Relaxed structures: Bi3As5

The amount of Ge in Bi3As5 was varied, by putting it in place of one As atom (next to 3 Bi) in cells of 32, 16 and 8 atoms. In each cell the atoms and the lattice relaxed.

Bi3As5 (R3m), relaxed in revPBE (GPAW) (doubtful: differences from other cells or methods may come from unequal k-meshes, smearings or other settings):
{"group": "R3m", "cell": {"a": 8.308, "c": 11.532}, "sites": [["As", "3a", 0, 0, 0.2828], ["As", "3a", 0, 0, 0.7323], ["As", "9b", 0.1791, 0.3583, 0.0592], ["Bi", "9b", 0.0007, 0.5003, 0.2691]]}

Bi3As5 (R3m), relaxed in MS2 (GPAW):
{"group": "R3m", "cell": {"a": 8.189, "c": 10.76}, "sites": [["As", "3a", 0, 0, 0.279], ["As", "3a", 0, 0, 0.7383], ["As", "9b", 0.1798, 0.3596, 0.0624], ["Bi", "9b", 0.1674, 0.3348, 0.5985]]}

Bi3As5 (R3m), relaxed in PBE+D3 (CP2K) (doubtful: differences from other cells or methods may come from unequal k-meshes, smearings or other settings):
{"group": "R3m", "cell": {"a": 8.279, "c": 11.028}, "sites": [["As", "3a", 0, 0, 0.2783], ["As", "3a", 0, 0, 0.7365], ["As", "9b", 0.1789, 0.3579, 0.0614], ["Bi", "9b", 0.1669, 0.3338, 0.6004]]}

Ge substituting for As (next to 3 Bi) in Bi3As5 (R3m), 5% Ge, relaxed in PBE (VASP) (doubtful: differences from other cells or methods may come from unequal k-meshes, smearings or other settings):
{"group": "R3m", "cell": {"a": 16.491, "c": 11.435}, "sites": [["As", "3a", 0, 0, 0.7834], ["As", "9b", 0.0002, 0.5001, 0.7834], ["As", "9b", 0.0775, 0.155, 0.8932], ["As", "9b", 0.1667, 0.3334, 0.5657], ["As", "9b", 0.1786, 0.0893, 0.56], ["As", "18c", 0.0119, 0.2559, 0.2265], ["Bi", "9b", 0.083, 0.1659, 0.433], ["Bi", "9b", 0.1642, 0.0821, 0.1029], ["Bi", "18c", 0.0837, 0.4159, 0.434], ["Ge", "3a", 0, 0, 0.2391]]}

Ge substituting for As (next to 3 Bi) in Bi3As5 (R3m), 5% Ge, relaxed in revPBE (GPAW) (doubtful: differences from other cells or methods may come from unequal k-meshes, smearings or other settings):
{"group": "R3m", "cell": {"a": 16.486, "c": 11.9}, "sites": [["As", "3a", 0, 0, 0.787], ["As", "9b", 0.0002, 0.5001, 0.786], ["As", "9b", 0.0777, 0.1554, 0.8921], ["As", "9b", 0.1667, 0.3335, 0.5609], ["As", "9b", 0.1781, 0.089, 0.5577], ["As", "18c", 0.0116, 0.2561, 0.225], ["Bi", "9b", 0.083, 0.166, 0.4342], ["Bi", "9b", 0.1638, 0.0819, 0.1058], ["Bi", "18c", 0.0836, 0.4162, 0.4359], ["Ge", "3a", 0, 0, 0.238]]}

Ge substituting for As (next to 3 Bi) in Bi3As5 (R3m), 5% Ge, relaxed in PBE+D3 (CP2K) (doubtful: differences from other cells or methods may come from unequal k-meshes, smearings or other settings):
{"group": "R3m", "cell": {"a": 16.466, "c": 11.19}, "sites": [["As", "3a", 0, 0, 0.2809], ["As", "9b", 0.0003, 0.5001, 0.2802], ["As", "9b", 0.0777, 0.1555, 0.3946], ["As", "9b", 0.1669, 0.3337, 0.0691], ["As", "9b", 0.1782, 0.0891, 0.061], ["As", "18c", 0.0113, 0.2556, 0.7273], ["Bi", "9b", 0.0832, 0.1664, 0.9323], ["Bi", "9b", 0.1643, 0.0821, 0.6016], ["Bi", "18c", 0.0838, 0.4162, 0.933], ["Ge", "3a", 0, 0, 0.7415]]}

Ge substituting for As (next to 3 Bi) in Bi3As5 (R3m), 10% Ge, relaxed in PBE (VASP) (doubtful: differences from other cells or methods may come from unequal k-meshes, smearings or other settings):
{"group": "R3m", "cell": {"a": 8.231, "c": 22.731}, "sites": [["As", "3a", 0, 0, 0.1413], ["As", "3a", 0, 0, 0.6412], ["As", "3a", 0, 0, 0.8681], ["As", "9b", 0.0226, 0.5113, 0.3629], ["As", "9b", 0.023, 0.5115, 0.8633], ["Bi", "9b", 0.1682, 0.3364, 0.466], ["Bi", "9b", 0.1705, 0.3409, 0.9673], ["Ge", "3a", 0, 0, 0.3709]]}

Ge substituting for As (next to 3 Bi) in Bi3As5 (R3m), 10% Ge, relaxed in revPBE (GPAW) (doubtful: differences from other cells or methods may come from unequal k-meshes, smearings or other settings):
{"group": "R3m", "cell": {"a": 8.252, "c": 23.29}, "sites": [["As", "3a", 0, 0, 0.1421], ["As", "3a", 0, 0, 0.6423], ["As", "3a", 0, 0, 0.8665], ["As", "9b", 0.0221, 0.511, 0.3624], ["As", "9b", 0.0227, 0.5113, 0.8626], ["Bi", "9b", 0.1681, 0.3363, 0.4665], ["Bi", "9b", 0.1706, 0.3411, 0.9682], ["Ge", "3a", 0, 0, 0.37]]}

Ge substituting for As (next to 3 Bi) in Bi3As5 (R3m), 10% Ge, relaxed in PBE+D3 (CP2K) (doubtful: differences from other cells or methods may come from unequal k-meshes, smearings or other settings):
{"group": "R3m", "cell": {"a": 8.219, "c": 22.366}, "sites": [["As", "3a", 0, 0, 0.1401], ["As", "3a", 0, 0, 0.6401], ["As", "3a", 0, 0, 0.8689], ["As", "9b", 0.0216, 0.5108, 0.3633], ["As", "9b", 0.0223, 0.5112, 0.8638], ["Bi", "9b", 0.168, 0.336, 0.4659], ["Bi", "9b", 0.1698, 0.3397, 0.9669], ["Ge", "3a", 0, 0, 0.3708]]}

Ge substituting for As (next to 3 Bi) in Bi3As5 (R3m), 20% Ge, relaxed in PBE (VASP) (doubtful: differences from other cells or methods may come from unequal k-meshes, smearings or other settings):
{"group": "R3m", "cell": {"a": 8.175, "c": 11.675}, "sites": [["As", "3a", 0, 0, 0.2801], ["As", "9b", 0.178, 0.3559, 0.0553], ["Bi", "9b", 0.008, 0.504, 0.2694], ["Ge", "3a", 0, 0, 0.7459]]}

Ge substituting for As (next to 3 Bi) in Bi3As5 (R3m), 20% Ge, relaxed in revPBE (GPAW) (doubtful: differences from other cells or methods may come from unequal k-meshes, smearings or other settings):
{"group": "R3m", "cell": {"a": 8.18, "c": 12.128}, "sites": [["As", "3a", 0, 0, 0.2826], ["As", "9b", 0.1773, 0.3546, 0.0537], ["Bi", "9b", 0.008, 0.504, 0.2715], ["Ge", "3a", 0, 0, 0.7418]]}

Ge substituting for As (next to 3 Bi) in Bi3As5 (R3m), 20% Ge, relaxed in LAK (VASP) (doubtful: it relaxed to a cell whose proportions differ from the given one's by over 8%):
{"group": "R3m", "cell": {"a": 8.176, "c": 13.047}, "sites": [["As", "3a", 0, 0, 0.2884], ["As", "9b", 0.1769, 0.3538, 0.0506], ["Bi", "9b", 0.005, 0.5025, 0.2762], ["Ge", "3a", 0, 0, 0.7313]]}

Ge substituting for As (next to 3 Bi) in Bi3As5 (R3m), 20% Ge, relaxed in MS2 (GPAW):
{"group": "R3m", "cell": {"a": 8.088, "c": 10.933}, "sites": [["As", "3a", 0, 0, 0.2774], ["As", "9b", 0.1781, 0.3561, 0.0581], ["Bi", "9b", 0.0114, 0.5057, 0.2642], ["Ge", "3a", 0, 0, 0.7558]]}

Ge substituting for As (next to 3 Bi) in Bi3As5 (R3m), 20% Ge, relaxed in PBE+D3 (CP2K) (doubtful: differences from other cells or methods may come from unequal k-meshes, smearings or other settings):
{"group": "R3m", "cell": {"a": 8.179, "c": 11.417}, "sites": [["As", "3a", 0, 0, 0.2777], ["As", "9b", 0.1777, 0.3554, 0.0566], ["Bi", "9b", 0.007, 0.5035, 0.2685], ["Ge", "3a", 0, 0, 0.7471]]}
